Crystal record: AgAuCuSn (P21/m)

The starting structure is that of Cu3Sn (P6_3/mmc), with 1/3 of the Cu replaced by Au and 1/3 of the Cu replaced by Ag in one ordered arrangement.

Method
Our DFT code relaxed the cell in r2SCAN, with our DFT code's soft PAW datasets, plane waves to 500 eV, Gaussian smearing of 0.1 eV. A copy was also relaxed with PBEsol (our DFT code) and the machine-learned potential PET-OMAD-S.

Computing times, on virtual CPUs of a shared AMD EPYC server
Method | k-points | One run
r2SCAN (our DFT code) | 7×8×7 | 2.8 min on 1 CPU
r2SCAN (VASP) | 7×8×7 | not given
PBEsol (our DFT code) | 7×8×7 | 92 s on 1 CPU
MS0 (VASP) | 7×8×7 | not given
r2SCAN+SOC (our DFT code) | 7×8×7 | 2.6 min on 4 CPUs
HSE06 (our DFT code) | 7×8×7 | 2.8 min on 12 CPUs
PET-OMAD-S | n/a | under 1 s on 1 CPU
One run is the wall time to compute the 8-atom cell from scratch, at fixed geometry with those k-points, plus any analysis of its bands, orbitals and charges, which differs between methods.

The density of states is a broadened average over interpolated bands, and can be 20% or more from the value at the Fermi level itself.

Structure
The crystal is monoclinic (P21/m). Its primitive cell in extended XYZ format, in Å:
8
Lattice="6.4377 0 -0.2282 0 4.4722 0 -3.4108 0 5.0299" pbc="T T T"
Cu 4.963 3.354 0.557
Cu -1.936 1.118 4.244
Ag 1.747 1.118 3.96
Ag 1.28 3.354 0.842
Sn -0.198 3.354 3.496
Sn 3.225 1.118 1.305
Au 3.321 3.354 2.999
Au -0.294 1.118 1.803

Properties
Formation energy (eV/atom): r2SCAN gives 0.022, PBEsol gives −0.037, PET-OMAD-S gives −0.035
Volume per atom (Å³): r2SCAN gives 17.67, PBEsol gives 17.02, PET-OMAD-S gives 17.03
Bulk modulus (GPa): PBEsol gives 108, PET-OMAD-S gives 100
Density of states at E_F (states/eV per atom): r2SCAN gives 0.28, PBEsol gives 0.28
Shear modulus (GPa): PBEsol gives 22, PET-OMAD-S gives 18
Debye temperature from elasticity (K): PBEsol gives 177, PET-OMAD-S gives 162
Highest phonon at Γ (cm⁻¹): PBEsol gives 170, PET-OMAD-S gives 171

It has no band gap in r2SCAN. It has none in HSE06 either.

Stability
At 0 K, PBEsol finds no imaginary vibration at the zone centre. In r2SCAN it is unstable against its elements.